Relaxed structures: HfTa2C3

A uniaxial stress strained HfTa2C3 along [1-100]. Positive strain is tensile. Indices refer to the conventional cell of the ordered crystal (P-3m1). On the cubic axes of the simpler crystal in which Hf and Ta aren't told apart, [1-100] is of the type <211>. The atoms and the rest of the lattice relaxed, so that the only stress is the imposed one.

HfTa2C3 (P-3m1), -0.5% uniaxial strain along [1-100], relaxed in PBEsol (VASP):
{"group": "C2/m", "cell": {"a": 5.476, "b": 3.181, "c": 7.788, "beta": 90.07}, "sites": [["C", "2c", 0, 0, 0.5], ["C", "4i", 0.1666, 0.5, 0.1743], ["Hf", "2a", 0, 0, 0], ["Ta", "4i", 0.1667, 0.5, 0.6625]]}

HfTa2C3 (P-3m1), -1% uniaxial strain along [1-100], relaxed in PBEsol (VASP):
{"group": "C2/m", "cell": {"a": 5.448, "b": 3.184, "c": 7.799, "beta": 90.14}, "sites": [["C", "2c", 0, 0, 0.5], ["C", "4i", 0.1666, 0.5, 0.1743], ["Hf", "2a", 0, 0, 0], ["Ta", "4i", 0.1667, 0.5, 0.6626]]}

HfTa2C3 (P-3m1), -1.5% uniaxial strain along [1-100], relaxed in PBEsol (VASP):
{"group": "C2/m", "cell": {"a": 5.421, "b": 3.187, "c": 7.811, "beta": 90.22}, "sites": [["C", "2c", 0, 0, 0.5], ["C", "4i", 0.1666, 0.5, 0.1743], ["Hf", "2a", 0, 0, 0], ["Ta", "4i", 0.1667, 0.5, 0.6627]]}

HfTa2C3 (P-3m1), -1.5% uniaxial strain along [1-100], other dimensions held, relaxed in PBEsol (VASP):
{"group": "C2/m", "cell": {"a": 5.421, "b": 3.177, "c": 7.778, "beta": 90.0}, "sites": [["C", "2c", 0, 0, 0.5], ["C", "4i", 0.1667, 0.5, 0.8258], ["Hf", "2a", 0, 0, 0], ["Ta", "4i", 0.1667, 0.5, 0.3373]]}
